Relaxed structures: Sr3PdGa3

One point defect at a time was put into Sr3PdGa3: Ga vacancy (next to 2 Ga); Ga vacancy (next to 1 Ga and 1 Pd); H interstitial. The perfect cell has 28 atoms. Its lattice was held, and the atoms relaxed.

Sr3PdGa3 (P-1), relaxed in r2SCAN:
{"group": "P-1", "cell": {"a": 4.438, "b": 6.313, "c": 14.886, "alpha": 89.83, "beta": 81.43, "gamma": 69.42}, "sites": [["Ga", "2i", 0.1431, 0.1749, 0.5424], ["Ga", "2i", 0.3044, 0.152, 0.2355], ["Ga", "2i", 0.4828, 0.1148, 0.9229], ["Pd", "2i", 0.3364, 0.9343, 0.3885], ["Sr", "2i", 0.0078, 0.7482, 0.2325], ["Sr", "2i", 0.1889, 0.7007, 0.9233], ["Sr", "2i", 0.3716, 0.6445, 0.6131]]}

Sr3PdGa3 (P-1), relaxed in PBEsol:
{"group": "P-1", "cell": {"a": 4.367, "b": 6.212, "c": 14.846, "alpha": 84.01, "beta": 81.54, "gamma": 69.42}, "sites": [["Ga", "2i", 0.32, 0.8223, 0.5407], ["Ga", "2i", 0.403, 0.1142, 0.0771], ["Ga", "2i", 0.4579, 0.846, 0.2354], ["Pd", "2i", 0.2721, 0.066, 0.3864], ["Sr", "2i", 0.0157, 0.3563, 0.6126], ["Sr", "2i", 0.1122, 0.6973, 0.0773], ["Sr", "2i", 0.2445, 0.7472, 0.7663]]}

A neutral Ga vacancy (next to 2 Ga) in Sr3PdGa3 (P-1), 28-atom cell, relaxed in r2SCAN:
27
Lattice="5.9101 2.2191 -0.0144 0 8.8762 0 0.8227 -2.2191 14.6964" pbc="T T T"
Ga 0.767 6.651 1.045
Sr 4.207 6.669 1.106
Sr 4.242 2.193 1.165
Ga 0.784 2.209 1.315
Sr 1.724 4.518 3.419
Ga 5.261 4.468 3.462
Sr 1.67 8.789 3.457
Ga 5.157 8.836 3.456
Sr 4.111 2.226 5.644
Pd 0.737 2.211 5.726
Sr 4.148 6.647 5.694
Pd 0.693 6.657 5.683
Ga 1.407 4.453 6.715
Ga 1.397 -0.022 6.769
Ga 5.34 4.429 7.938
Ga 5.346 8.894 7.946
Pd 6.036 2.229 8.993
Sr 2.623 2.283 8.985
Sr 2.634 6.601 8.99
Pd 6.019 6.662 8.968
Ga 1.578 0.008 11.078
Sr 5.088 0.011 11.248
Ga 1.521 4.441 11.277
Sr 5.053 4.444 11.264
Ga 5.977 6.673 13.541
Sr 2.307 2.069 13.556
Sr 2.445 6.797 13.558

A neutral Ga vacancy (next to 2 Ga) in Sr3PdGa3 (P-1), 28-atom cell, relaxed in PBEsol:
27
Lattice="5.8152 2.1836 -0.0023 0 8.7342 0 0.8394 -2.1836 14.6604" pbc="T T T"
Ga 0.747 6.543 1.057
Sr 4.122 6.544 1.1
Sr 4.163 2.18 1.155
Ga 0.779 2.18 1.287
Sr 1.711 4.432 3.439
Ga 5.083 8.693 3.44
Ga 5.163 4.401 3.473
Sr 1.663 8.665 3.453
Sr 4.062 2.184 5.647
Pd 0.693 6.556 5.641
Pd 0.735 2.174 5.693
Sr 4.08 6.546 5.69
Ga 1.408 4.385 6.73
Ga 1.425 -0.022 6.764
Ga 5.237 4.363 7.915
Ga 5.255 8.743 7.919
Sr 2.596 2.241 8.959
Pd 5.953 2.193 8.995
Sr 2.617 6.499 8.974
Pd 5.942 6.55 8.999
Ga 1.598 0.009 11.066
Sr 5.026 0.024 11.227
Sr 4.984 4.358 11.246
Ga 1.525 4.364 11.252
Sr 2.321 2.038 13.52
Ga 5.909 6.566 13.52
Sr 2.45 6.688 13.522

A neutral Ga vacancy (next to 1 Ga and 1 Pd) in Sr3PdGa3 (P-1), 28-atom cell, relaxed in r2SCAN:
27
Lattice="5.9101 2.2191 -0.0144 0 8.8762 0 0.8227 -2.2191 14.6964" pbc="T T T"
Sr 4.205 2.165 1.143
Ga 0.717 2.208 1.156
Ga 0.797 6.682 1.169
Sr 4.218 6.722 1.172
Sr 1.707 8.925 3.39
Sr 1.68 4.396 3.455
Ga 5.194 4.43 3.468
Ga 5.28 8.89 3.453
Sr 4.074 6.667 5.614
Pd 0.706 2.209 5.748
Sr 4.206 2.21 5.711
Pd 0.704 6.678 5.741
Ga 1.58 -0.003 6.638
Ga 1.294 4.452 6.778
Ga 5.226 4.563 7.935
Ga 5.19 8.753 7.967
Pd 5.821 2.216 8.551
Sr 2.499 2.199 8.979
Sr 2.583 6.64 8.996
Pd 5.987 6.652 9.099
Sr 5.146 4.27 11.245
Sr 5.31 0.181 11.257
Ga 1.541 4.396 11.271
Ga 5.974 6.651 13.506
Sr 2.519 2.243 13.613
Sr 2.551 6.633 13.556
Ga 6.007 2.24 13.705

A neutral Ga vacancy (next to 1 Ga and 1 Pd) in Sr3PdGa3 (P-1), 28-atom cell, relaxed in PBEsol:
27
Lattice="5.8152 2.1836 -0.0023 0 8.7342 0 0.8394 -2.1836 14.6604" pbc="T T T"
Ga 0.772 6.59 1.15
Sr 4.11 2.134 1.157
Ga 0.704 2.158 1.157
Sr 4.131 6.61 1.182
Sr 1.696 8.773 3.411
Sr 1.662 4.333 3.454
Ga 5.113 4.351 3.47
Ga 5.18 8.755 3.459
Sr 4.025 6.55 5.617
Pd 0.711 2.175 5.708
Sr 4.138 2.185 5.721
Pd 0.706 6.569 5.694
Ga 1.583 -0.006 6.658
Ga 1.333 4.381 6.783
Ga 5.142 4.489 7.908
Ga 5.121 8.612 7.92
Pd 5.75 2.181 8.606
Sr 2.483 2.153 8.972
Sr 2.57 6.547 8.989
Pd 5.92 6.549 9.104
Sr 5.238 0.174 11.213
Sr 5.078 4.201 11.21
Ga 1.558 4.323 11.244
Sr 2.554 6.546 13.5
Ga 5.914 6.551 13.49
Sr 2.515 2.193 13.565
Ga 5.915 2.2 13.664

A neutral H interstitial in Sr3PdGa3 (P-1), 28-atom cell, relaxed in r2SCAN:
29
Lattice="5.9101 2.2191 -0.0144 0 8.8762 0 0.8227 -2.2191 14.6964" pbc="T T T"
Sr 4.177 2.195 0.994
Ga 0.77 6.712 1.105
Sr 4.213 6.691 1.127
Ga 0.675 2.2 1.155
Sr 1.656 4.434 3.416
Ga 5.153 4.444 3.432
Sr 1.654 8.9 3.41
Ga 5.191 8.886 3.446
Pd 0.677 2.227 5.704
Sr 4.11 2.222 5.681
Pd 0.675 6.67 5.724
Sr 4.101 6.659 5.674
Ga 1.395 0.01 6.721
Ga 1.377 4.444 6.728
Ga 5.301 4.444 7.959
Ga 5.277 8.86 7.995
Sr 2.587 2.218 9.007
Pd 5.984 2.213 8.965
Pd 6.017 6.648 9.001
Sr 2.574 6.658 8.998
Ga 1.452 -0.042 11.217
Ga 1.56 4.476 11.267
Sr 5.07 4.464 11.254
Sr 5.017 -0.045 11.371
H 3.886 -0.038 13.52
Ga 6.058 2.374 13.546
Ga 6.205 6.493 13.548
Sr 2.706 2.081 13.558
Sr 2.618 6.769 13.563

A neutral H interstitial in Sr3PdGa3 (P-1), 28-atom cell, relaxed in PBEsol:
29
Lattice="5.8152 2.1836 -0.0023 0 8.7342 0 0.8394 -2.1836 14.6604" pbc="T T T"
Sr 4.092 2.166 1
Ga 0.68 2.161 1.147
Ga 0.747 6.601 1.114
Sr 4.125 6.576 1.158
Sr 1.644 4.357 3.427
Ga 5.073 4.364 3.438
Sr 1.65 8.758 3.421
Ga 5.108 8.75 3.444
Pd 0.684 2.189 5.662
Sr 4.055 2.185 5.682
Pd 0.681 6.561 5.679
Sr 4.045 6.552 5.67
Ga 1.408 0.008 6.733
Ga 1.392 4.372 6.739
Ga 5.219 4.372 7.924
Ga 5.201 8.719 7.956
Sr 2.573 2.181 8.982
Pd 5.913 2.179 8.985
Pd 5.94 6.544 9.015
Sr 2.564 6.553 8.98
Ga 1.484 -0.034 11.197
Ga 1.557 4.394 11.232
Sr 5 4.385 11.209
Sr 4.954 -0.032 11.337
H 3.84 -0.029 13.491
Sr 2.702 2.083 13.524
Ga 5.988 2.355 13.526
Ga 6.083 6.37 13.527
Sr 2.606 6.638 13.525
